Cu5NiAl2 (Pn-3m)

This crystal was built from Cu3Al (Fm-3m) by replacing 16.7% of the Cu by Ni in an ordered pattern.

How was it computed?
PBE: plane-wave DFT, gave the structure
PET-OMat-S: machine-learned potential, relaxed for itself
r2SCAN: meta-GGA DFT, relaxed for itself

Computing times, on virtual CPUs of a shared Intel Xeon (Granite Rapids) server
Method | k-points | One run
PBE | 6×6×6 | 77 s on 1 CPU
r2SCAN | 6×6×6 | 54 s on 1 CPU
PET-OMat-S | n/a | under 1 s on 1 CPU
One run is the wall time to compute the 16-atom cell from scratch, at fixed geometry with those k-points, plus any analysis of its bands, orbitals and charges, which differs between methods.

The density of states is a broadened average over interpolated bands, and can be 20% or more from the value at the Fermi level itself. The properties listed below are for a state with no moment on Ni.

Where are the atoms?
The crystal is cubic (Pn-3m). Its primitive cell in fractional coordinates:
a, b, c = 5.819, 5.819, 5.819 Å; α, β, γ = 90°, 90°, 90°
Al 0 0 0
Al 0 0.5 0.5
Al 0.5 0 0.5
Al 0.5 0.5 0
Cu 0.5 0.5 0.5
Cu 0.5 0 0
Cu 0 0.5 0
Cu 0 0 0.5
Cu 0.75 0.75 0.75
Cu 0.25 0.25 0.75
Cu 0.25 0.75 0.25
Cu 0.25 0.25 0.25
Cu 0.75 0.75 0.25
Cu 0.75 0.25 0.75
Ni 0.75 0.25 0.25
Ni 0.25 0.75 0.75

What is known of its stability?
At 0 K, PET-OMat-S finds it unstable, with imaginary vibration at the zone centre (down to 27i cm⁻¹).

What does the calculation predict?
Property | Method and value
Formation energy (eV/atom) | PBE gives −0.220, PET-OMat-S gives −0.221, r2SCAN gives −0.227
Volume per atom (Å³) | PBE gives 12.32, PET-OMat-S gives 12.18, r2SCAN gives 11.86
Bulk modulus (GPa) | PET-OMat-S gives 142
Density of states within 0.4 eV of E_F (states/eV per atom) | PBE gives 0.38, r2SCAN gives 0.35

It has no band gap in PBE.